Monoclinic Nb10PbSi from first principles

Nb10PbSi was built from Ti5Si (Cmmm) by replacing 50% of the Si by Pb in an ordered pattern, then replacing Ti by Nb.

The DFT code relaxed the cell in r2SCAN, with the DFT code's soft PAW datasets, plane waves to 500 eV, Gaussian smearing of 0.1 eV. A copy was also relaxed with the hybrid HSE06 and PBEsol.

Computing times, on virtual CPUs of a shared AMD EPYC server
Method | k-points | One run
r2SCAN | 6×6×5 | 97 s on 1 CPU
PBEsol | 6×6×5 | 62 s on 1 CPU
r2SCAN (second run) | 6×6×5 | 69 s on 1 CPU
HSE12s | 6×6×5 | 96 s on 8 CPUs
HSE06 | 6×6×5 | 68 s on 8 CPUs
One run is the wall time to compute the 12-atom cell from scratch, at fixed geometry with those k-points, plus any analysis of its bands, orbitals and charges, which differs between methods.

The cell's proportions changed by 33% as it relaxed. HSE06 tends to make a metal's bands too wide and its moments too large, so a GGA is often nearer to measurement. The density of states is a broadened average over interpolated bands, and can be 20% or more from the value at the Fermi level itself.

{"space_group": "C2/m (No. 12)", "abc_angstrom": [7.008, 9.154, 6.994], "angles": [90, 104.48, 90], "sites": [["Pb", "2a", 0, 0, 0], ["Si", "2b", 0, 0.5, 0], ["Nb", "4e", 0.25, 0.25, 0], ["Nb", "8j", 0.0822, 0.2508, 0.3282], ["Nb", "4i", 0.1769, 0, 0.6674], ["Nb", "4i", 0.3432, 0, 0.3298]]}

Property | Method and value
Formation energy (eV/atom) | r2SCAN gives −0.059, HSE06 gives −0.098, PBEsol gives −0.042
Volume per atom (Å³) | r2SCAN gives 18.10, HSE06 gives 17.91, PBEsol gives 17.62
Density of states within 0.4 eV of E_F (states/eV per atom) | r2SCAN gives 0.83, HSE06 gives 0.60, PBEsol gives 0.90
Highest phonon at Γ (cm⁻¹) | r2SCAN gives 286, PBEsol gives 284

It has no band gap in r2SCAN, and the states at the Fermi level are mainly Nb d. It has none in HSE12s or HSE06 either.

At 0 K, r2SCAN finds no imaginary vibration at the zone centre, though PBEsol finds almost no stiffness against one strain.